Relaxed structures: GeSb4Te7

A uniaxial stress strained GeSb4Te7 along [11-20]. Positive strain is tensile. The atoms and the rest of the lattice relaxed, so that the only stress is the imposed one.

GeSb4Te7 (P-3m1), relaxed in LDA (CP2K):
{"group": "P-3m1", "cell": {"a": 4.257, "c": 23.164}, "sites": [["Ge", "1a", 0, 0, 0], ["Sb", "2d", "1/3", "2/3", 0.1563], ["Sb", "2d", "1/3", "2/3", 0.4155], ["Te", "1b", 0, 0, 0.5], ["Te", "2c", 0, 0, 0.2299], ["Te", "2d", "1/3", "2/3", 0.6583], ["Te", "2d", "1/3", "2/3", 0.929]]}

GeSb4Te7 (P-3m1), -0.75% uniaxial strain along [11-20], relaxed in r2SCAN+rVV10 (our DFT code):
{"group": "C2/m", "cell": {"a": 7.407, "b": 4.237, "c": 24.151, "beta": 90.27}, "sites": [["Ge", "2a", 0, 0, 0], ["Sb", "4i", 0.1666, 0.5, 0.1526], ["Sb", "4i", 0.1669, 0.5, 0.4178], ["Te", "2c", 0, 0, 0.5], ["Te", "4i", 0.0003, 0, 0.2231], ["Te", "4i", 0.1665, 0.5, 0.9305], ["Te", "4i", 0.1668, 0.5, 0.6531]]}

GeSb4Te7 (P-3m1), -0.75% uniaxial strain along [11-20], relaxed in rVV10 (our DFT code):
{"group": "C2/m", "cell": {"a": 7.595, "b": 4.345, "c": 24.019, "beta": 90.26}, "sites": [["Ge", "2a", 0, 0, 0], ["Sb", "4i", 0.1667, 0.5, 0.4157], ["Sb", "4i", 0.1668, 0.5, 0.1569], ["Te", "2c", 0, 0, 0.5], ["Te", "4i", 0.0004, 0, 0.2286], ["Te", "4i", 0.1665, 0.5, 0.9283], ["Te", "4i", 0.1668, 0.5, 0.6564]]}

GeSb4Te7 (P-3m1), +0.75% uniaxial strain along [11-20], relaxed in r2SCAN+rVV10 (our DFT code):
{"group": "C2/m", "cell": {"a": 7.383, "b": 4.301, "c": 23.994, "beta": 90.26}, "sites": [["Ge", "2a", 0, 0, 0], ["Sb", "4i", 0.1665, 0.5, 0.5824], ["Sb", "4i", 0.1667, 0.5, 0.8471], ["Te", "2c", 0, 0, 0.5], ["Te", "4i", 0.0003, 0, 0.2234], ["Te", "4i", 0.1666, 0.5, 0.3468], ["Te", "4i", 0.1668, 0.5, 0.0697]]}

GeSb4Te7 (P-3m1), +0.75% uniaxial strain along [11-20], relaxed in rVV10 (our DFT code):
{"group": "C2/m", "cell": {"a": 7.571, "b": 4.411, "c": 23.863, "beta": 90.25}, "sites": [["Ge", "2a", 0, 0, 0], ["Sb", "4i", 0.1665, 0.5, 0.8429], ["Sb", "4i", 0.1666, 0.5, 0.5844], ["Te", "2c", 0, 0, 0.5], ["Te", "4i", 0.0003, 0, 0.2289], ["Te", "4i", 0.1666, 0.5, 0.3435], ["Te", "4i", 0.1669, 0.5, 0.0718]]}

GeSb4Te7 (P-3m1), +1.5% uniaxial strain along [11-20], relaxed in r2SCAN+rVV10 (our DFT code):
{"group": "C2/m", "cell": {"a": 7.371, "b": 4.333, "c": 23.918, "beta": 90.52}, "sites": [["Ge", "2a", 0, 0, 0], ["Sb", "4i", 0.1664, 0.5, 0.5824], ["Sb", "4i", 0.1666, 0.5, 0.847], ["Te", "2c", 0, 0, 0.5], ["Te", "4i", 0.0006, 0, 0.2236], ["Te", "4i", 0.1665, 0.5, 0.3467], ["Te", "4i", 0.167, 0.5, 0.0697]]}

GeSb4Te7 (P-3m1), +1.5% uniaxial strain along [11-20], relaxed in rVV10 (our DFT code):
{"group": "C2/m", "cell": {"a": 7.559, "b": 4.444, "c": 23.789, "beta": 90.51}, "sites": [["Ge", "2a", 0, 0, 0], ["Sb", "4i", 0.1663, 0.5, 0.8428], ["Sb", "4i", 0.1665, 0.5, 0.5844], ["Te", "2c", 0, 0, 0.5], ["Te", "4i", 0.0007, 0, 0.229], ["Te", "4i", 0.1665, 0.5, 0.3434], ["Te", "4i", 0.1671, 0.5, 0.0719]]}

GeSb4Te7 (P-3m1), +1.5% uniaxial strain along [11-20], relaxed in LDA (CP2K):
{"group": "C2/m", "cell": {"a": 7.349, "b": 4.32, "c": 23.026, "beta": 90.51}, "sites": [["Ge", "2a", 0, 0, 0], ["Sb", "4i", 0.1663, 0.5, 0.8435], ["Sb", "4i", 0.1666, 0.5, 0.5845], ["Te", "2c", 0, 0, 0.5], ["Te", "4i", 0.0006, 0, 0.2301], ["Te", "4i", 0.1665, 0.5, 0.3416], ["Te", "4i", 0.167, 0.5, 0.0711]]}

GeSb4Te7 (P-3m1), +1.5% uniaxial strain along [11-20], other dimensions held, relaxed in r2SCAN+rVV10 (our DFT code):
{"group": "C2/m", "cell": {"a": 7.395, "b": 4.333, "c": 24.071, "beta": 90.0}, "sites": [["Ge", "2a", 0, 0, 0], ["Sb", "4i", 0.1649, 0.5, 0.582], ["Sb", "4i", 0.1695, 0.5, 0.8477], ["Te", "2c", 0, 0, 0.5], ["Te", "4i", 0.0035, 0, 0.7776], ["Te", "4i", 0.1658, 0.5, 0.0694], ["Te", "4i", 0.1694, 0.5, 0.3476]]}

GeSb4Te7 (P-3m1), +1.5% uniaxial strain along [11-20], other dimensions held, relaxed in rVV10 (our DFT code):
{"group": "C2/m", "cell": {"a": 7.583, "b": 4.444, "c": 23.94, "beta": 90.0}, "sites": [["Ge", "2a", 0, 0, 0], ["Sb", "4i", 0.1655, 0.5, 0.5842], ["Sb", "4i", 0.1683, 0.5, 0.8432], ["Te", "2c", 0, 0, 0.5], ["Te", "4i", 0.0024, 0, 0.7718], ["Te", "4i", 0.1663, 0.5, 0.0717], ["Te", "4i", 0.1687, 0.5, 0.3441]]}
